Monoclinic KVS2O8 from first principles

The starting structure is a calculated one from the Materials Cloud three-dimensional crystals database, as copied in the data set Massive Atomic Diversity.

VASP relaxed the cell in r2SCAN, with PBE PAW potentials (O, S, K_sv, V_sv), a 520 eV cutoff, Gaussian smearing of 0.1 eV. That geometry also served for the hybrid HSE06 (VASP). A copy was also relaxed with PBEsol (VASP).

Computing times, on virtual CPUs of a shared Intel Xeon server
Method | k-points | One run
r2SCAN (VASP) | 8×8×4 | not given
PBEsol (VASP) | 8×8×4 | not given
mBEEF (VASP) | 8×8×4 | not given
HSE06 (VASP) | 4×4×2 | not given
PBEsol+DMFT (w2dynamics) | 8×8×4 | 15 min on 8 CPUs
One run is the wall time to compute the 12-atom cell from scratch, at fixed geometry with those k-points, plus any analysis of its bands, orbitals and charges, which differs between methods. DMFT's k-points and times are for primitive cells, which can have fewer atoms, and one run covers its bands and all the iterations of its loop.

The formation energy's elemental references include the S8 molecule. The density of states is a broadened average over interpolated bands, and can be 20% or more from the value at the Fermi level itself. The spins were started parallel, and another order may lie lower.

{"space_group": "C2/m (No. 12)", "abc_angstrom": [8.2, 5.16, 7.809], "angles": [90, 94.29, 90], "sites": [["O", "4i", 0.2417, 0, 0.5623], ["O", "4i", 0.6863, 0, 0.1281], ["O", "8j", 0.0228, 0.2675, 0.3183], ["S", "4i", 0.6289, 0, 0.298], ["K", "2a", 0, 0, 0], ["V", "2c", 0, 0, 0.5]]}

At 0 K, the machine-learned potential PET-OMat-S finds no imaginary vibration in a supercell of 48 atoms.

Band gap (eV): r2SCAN gives 0.56, HSE06 gives 2.82, PBEsol gives 0.00
Formation energy (eV/atom): r2SCAN gives −1.961, PBEsol gives −1.827
Spin moment per atom (μB): r2SCAN gives 0.17, HSE06 gives 0.17, PBEsol gives 0.17
Volume per atom (Å³): r2SCAN gives 13.73, PBEsol gives 13.82
Density of states within 0.4 eV of E_F (states/eV per atom): PBEsol gives 0.27

In r2SCAN the valence edge is mainly V d and O p; the conduction edge is mainly V d. Dynamical mean-field theory (PBEsol+DMFT in w2dynamics; U = 5.8 eV and J = 0.64 eV on V d; a static U of 8 eV on O p and 3 eV on S p) describes the paramagnet at 600 K. Such results depend on U and J, and a gap is typically 0.6 eV off. The paramagnet is an insulator, whose states are 88% V d just below the gap and 93% just above. It has a gap of about 1.5 eV and unscreened d moments of up to 2.0 μB.